Computed properties of Pd3AgCu2Sn2 (Pm)

The starting structure is that of Cu3Sn (Pmmn), with 1/2 of the Cu replaced by Pd and 1/6 of the Cu replaced by Ag in one ordered arrangement.

How was it computed?
The geometry is from PBE (VASP, 500 eV cutoff) under symmetry constraints. Values from the machine-learned potential MACE-MPA-0 and r2SCAN (VASP) follow a separate relaxation.

Computing times, on virtual CPUs of a shared server
Method | k-points | One run
PBE (VASP) | 8×9×7 | 2.5 min on 4 CPUs
r2SCAN (VASP) | 8×9×7 | 3.4 min on 16 CPUs
MACE-MPA-0 | n/a | under 1 s on 1 CPU
One run is the wall time to compute the 8-atom cell from scratch, at fixed geometry with those k-points, plus any analysis of its bands, orbitals and charges, which differs between methods.

The density of states is a broadened average over interpolated bands, and can be 20% or more from the value at the Fermi level itself. The k-mesh alone can make changes of about 3% in the density of states, so its trend here is hardly resolved.

Where are the atoms?
Monoclinic, Pm (No. 6), with a = 5.020 Å, b = 4.557 Å, c = 5.721 Å, β = 90.0°
Cu 1b (0.693, 1/2, 0.990), 1b (0.137, 1/2, 0.267)
Pd 1a (0.832, 0, 0.233), 1b (0.187, 1/2, 0.781), 1a (0.329, 0, 0.493)
Ag 1a (0.838, 0, 0.739)
Sn 1b (0.650, 1/2, 0.483), 1a (0.334, 0, 0.015)

What does the calculation predict?
Property | PBE | MACE-MPA-0 | r2SCAN
Formation energy (eV/atom) | −0.253 | −0.261 | n/a
Volume per atom (Å³) | 16.36 | 16.30 | 15.87
Bulk modulus (GPa) | n/a | 104 | n/a
Density of states at E_F (states/eV per atom) | 0.38 | n/a | 0.34

It has no band gap in PBE.

What is known of its stability?
At 0 K, MACE-MPA-0 finds no imaginary vibration in a supercell of 64 atoms.